Relaxed structures: KLaTi2O6

One point defect at a time was put into KLaTi2O6: O vacancy (site 2 of 4); Ti vacancy (site 1 of 2); La-on-Ti antisite (site 1 of 2). The perfect cell has 30 atoms. Its lattice was held, and the atoms relaxed.

A neutral O vacancy (site 2 of 4) in KLaTi2O6 (Cm), 30-atom cell, spin-polarized, relaxed in PBE (Quantum ESPRESSO):
29
Lattice="-5.6055 0 -0.0102 0.0175 0 -7.8564 2.8028 -8.3772 0.0051" pbc="T T T"
Ti -2.761 -5.556 -5.958
Ti 0.042 -2.822 -5.953
Ti -2.761 0 -6.009
O -4.163 -4.189 -5.887
O -1.36 -4.189 -5.882
O -1.311 -7.024 -5.583
O 1.393 -7.024 -5.579
O -4.114 -1.353 -5.588
O -1.41 -1.353 -5.584
La 0.038 -5.52 -3.951
O -2.766 -5.399 -3.956
O 0.037 -2.978 -3.95
La -2.764 -2.857 -3.956
La -5.568 0 -3.961
O -1.318 -7.024 -2.323
O 1.386 -7.024 -2.318
O -4.12 -1.353 -2.328
O -1.416 -1.353 -2.323
Ti -2.77 -5.555 -1.954
O -4.171 -4.189 -2.029
O -1.368 -4.188 -2.024
Ti 0.033 -2.822 -1.948
Ti -2.77 0 -1.903
O -2.774 -5.736 -0.027
K 0.029 -5.549 -0.022
K -2.774 -2.828 -0.028
O 0.029 -2.641 -0.022
K -5.577 0 -0.033
O -2.773 0 -0.027

A neutral Ti vacancy (site 1 of 2) in KLaTi2O6 (Cm), 30-atom cell, spin-polarized, relaxed in PBE (Quantum ESPRESSO):
29
Lattice="-5.6055 0 -0.0102 0.0175 0 -7.8564 2.8028 -8.3772 0.0051" pbc="T T T"
K 0.039 -5.728 -7.825
K -2.763 -2.65 -7.83
K -0.047 0 -7.743
Ti -2.839 -5.541 -6.018
Ti -0.036 -2.837 -6.013
O -1.28 -4.244 -5.819
O -4.083 -4.134 -5.824
O 1.49 -6.818 -5.677
O -1.312 -1.559 -5.682
O -1.499 -6.867 -5.442
O -4.301 -1.51 -5.448
La -0.037 0 -4.079
La 0.05 -5.687 -4.03
La -2.753 -2.69 -4.035
O -2.594 0 -3.979
O -2.728 -5.417 -3.95
O 0.075 -2.96 -3.945
O -1.359 -6.971 -2.288
O -4.162 -1.407 -2.293
O 1.464 -6.95 -2.181
O -1.338 -1.427 -2.186
O -4.047 -4.175 -2.118
O -1.244 -4.202 -2.113
Ti -2.775 -5.595 -1.944
Ti 0.028 -2.782 -1.939
Ti -2.824 0 -1.932
O -2.871 0 -0.215
O -2.713 -5.639 -0.06
O 0.09 -2.739 -0.055
